Computed properties of ZrNiSi2 (P4mm)

ZrNiSi2 was derived from ZrTiSi2 (Pmc21; itself made from TiSi by substitution) by replacing Ti by Ni.

Method
VASP relaxed the cell in PBEsol, with PBE PAW potentials (Si, Ni, Zr_sv), a 450 eV cutoff, Gaussian smearing of 0.1 eV. A copy was also relaxed with the machine-learned potential PET-OMat-S.

Computing times, on virtual CPUs of a shared server
Method | k-points | One run
PBEsol (VASP) | 10×7×6 | 3.5 min on 1 CPU
PET-OMat-S | n/a | under 1 s on 1 CPU
One run is the wall time to compute the 8-atom cell from scratch, at fixed geometry with those k-points, plus any analysis of its bands, orbitals and charges, which differs between methods.

The cell's proportions changed by 60% as it relaxed. The density of states is a broadened average over interpolated bands, and can be 20% or more from the value at the Fermi level itself. The properties listed below are for a state with no moment on Ni.

Structure
The crystal is tetragonal (P4mm). Its 8-atom cell in POSCAR format:
ZrNiSi2
1.0
3.8149 0 0
0 3.8139 0
0 0 8.0252
Si Ni Zr
4 2 2
Direct
0 0.5 0.518
0.5 0 0.518
0.5 0 0.018
0 0.5 0.018
0 0 0.6912
0 0 0.1912
0.5 0.5 0.2727
0.5 0.5 0.7727

Properties
Property | Method and value
Formation energy (eV/atom) | PBEsol gives −0.606, PET-OMat-S gives −0.528
Volume per atom (Å³) | PBEsol gives 14.60, PET-OMat-S gives 15.20
Bulk modulus (GPa) | PET-OMat-S gives 115
Density of states within 0.4 eV of E_F (states/eV per atom) | PBEsol gives 0.35

It has no band gap in PBEsol, and the states at the Fermi level are mainly Zr d and Ni d.

Stability
At 0 K, PET-OMat-S finds no imaginary vibration in a supercell of 32 atoms.